Relaxed structures: Ni5In3

In Ni5In3, a fraction x of the In atoms was replaced by Sn. Every composition used one cell of 16 atoms with 6 of these sites, and the atoms and the lattice relaxed.

Ni5In3 (Cmmm), relaxed in PBEsol:
{"group": "Cmmm", "cell": {"a": 6.941, "b": 7.974, "c": 3.97}, "sites": [["In", "2b", 0, 0.5, 0], ["In", "4j", 0, 0.2202, 0.5], ["Ni", "2a", 0, 0, 0], ["Ni", "4e", 0.25, 0.25, 0], ["Ni", "4h", 0.2327, 0.5, 0.5]]}

Ni5In3 (Cmmm), relaxed in HSE06:
{"group": "Cmmm", "cell": {"a": 6.957, "b": 8.016, "c": 3.999}, "sites": [["In", "2b", 0, 0.5, 0], ["In", "4j", 0, 0.2174, 0.5], ["Ni", "2a", 0, 0, 0], ["Ni", "4e", 0.25, 0.25, 0], ["Ni", "4h", 0.2296, 0.5, 0.5]]}

Ni5In2Sn (Cmmm), relaxed in r2SCAN:
{"group": "Cmmm", "cell": {"a": 6.573, "b": 8.236, "c": 4.132}, "sites": [["In", "4j", 0, 0.212, 0.5], ["Ni", "2a", 0, 0, 0], ["Ni", "4e", 0.25, 0.25, 0], ["Ni", "4h", 0.2151, 0.5, 0.5], ["Sn", "2b", 0, 0.5, 0]]}

Ni5In2Sn (Cmmm), relaxed in PBEsol:
{"group": "Cmmm", "cell": {"a": 6.573, "b": 8.183, "c": 4.111}, "sites": [["In", "4j", 0, 0.2118, 0.5], ["Ni", "2a", 0, 0, 0], ["Ni", "4e", 0.25, 0.25, 0], ["Ni", "4h", 0.2148, 0.5, 0.5], ["Sn", "2b", 0, 0.5, 0]]}

Ni5In2Sn (Cmmm), relaxed in HSE06:
{"group": "Cmmm", "cell": {"a": 6.45, "b": 8.327, "c": 4.162}, "sites": [["In", "4j", 0, 0.2129, 0.5], ["Ni", "2a", 0, 0, 0], ["Ni", "4e", 0.25, 0.25, 0], ["Ni", "4h", 0.2149, 0.5, 0.5], ["Sn", "2b", 0, 0.5, 0]]}

Ni5InSn2 (Cmmm), relaxed in r2SCAN:
{"group": "Cmmm", "cell": {"a": 6.811, "b": 8.065, "c": 4.071}, "sites": [["In", "2b", 0, 0.5, 0], ["Ni", "2a", 0, 0, 0], ["Ni", "4e", 0.25, 0.25, 0], ["Ni", "4h", 0.2178, 0.5, 0.5], ["Sn", "4j", 0, 0.2111, 0.5]]}

Ni5InSn2 (Cmmm), relaxed in PBEsol:
{"group": "Cmmm", "cell": {"a": 6.78, "b": 8.035, "c": 4.059}, "sites": [["In", "2b", 0, 0.5, 0], ["Ni", "2a", 0, 0, 0], ["Ni", "4e", 0.25, 0.25, 0], ["Ni", "4h", 0.2176, 0.5, 0.5], ["Sn", "4j", 0, 0.2112, 0.5]]}

Ni5InSn2 (Cmmm), relaxed in HSE06:
{"group": "Cmmm", "cell": {"a": 6.77, "b": 8.095, "c": 4.071}, "sites": [["In", "2b", 0, 0.5, 0], ["Ni", "2a", 0, 0, 0], ["Ni", "4e", 0.25, 0.25, 0], ["Ni", "4h", 0.2167, 0.5, 0.5], ["Sn", "4j", 0, 0.2097, 0.5]]}

Ni10InSn5 (Immm), unstable to distortion according to a learned potential, relaxed in PBEsol:
{"group": "Immm", "cell": {"a": 6.7, "b": 8.087, "c": 8.197}, "sites": [["In", "2d", 0, 0.5, 0], ["Ni", "2a", 0, 0, 0], ["Ni", "2c", 0, 0, 0.5], ["Ni", "8m", 0.2104, 0.5, 0.2524], ["Ni", "8n", 0.2447, 0.2511, 0.5], ["Sn", "2b", 0, 0.5, 0.5], ["Sn", "8l", 0, 0.2072, 0.2474]]}

Ni10InSn5 (Immm), unstable to distortion according to a learned potential, relaxed in HSE06:
{"group": "Immm", "cell": {"a": 6.712, "b": 8.137, "c": 8.189}, "sites": [["In", "2d", 0, 0.5, 0], ["Ni", "2a", 0, 0, 0], ["Ni", "2c", 0, 0, 0.5], ["Ni", "8m", 0.2101, 0.5, 0.2531], ["Ni", "8n", 0.2451, 0.2519, 0.5], ["Sn", "2b", 0, 0.5, 0.5], ["Sn", "8l", 0, 0.206, 0.248]]}

Ni5Sn3 (Cmmm), relaxed in r2SCAN:
{"group": "Cmmm", "cell": {"a": 6.666, "b": 8.173, "c": 4.133}, "sites": [["Ni", "2a", 0, 0, 0], ["Ni", "4e", 0.25, 0.25, 0], ["Ni", "4h", 0.2054, 0.5, 0.5], ["Sn", "2b", 0, 0.5, 0], ["Sn", "4j", 0, 0.2039, 0.5]]}

Ni5Sn3 (Cmmm), relaxed in PBEsol:
{"group": "Cmmm", "cell": {"a": 6.636, "b": 8.141, "c": 4.123}, "sites": [["Ni", "2a", 0, 0, 0], ["Ni", "4e", 0.25, 0.25, 0], ["Ni", "4h", 0.2053, 0.5, 0.5], ["Sn", "2b", 0, 0.5, 0], ["Sn", "4j", 0, 0.2039, 0.5]]}

Ni5Sn3 (Cmmm), relaxed in HSE06:
{"group": "Cmmm", "cell": {"a": 6.649, "b": 8.177, "c": 4.12}, "sites": [["Ni", "2a", 0, 0, 0], ["Ni", "4e", 0.25, 0.25, 0], ["Ni", "4h", 0.2049, 0.5, 0.5], ["Sn", "2b", 0, 0.5, 0], ["Sn", "4j", 0, 0.2031, 0.5]]}
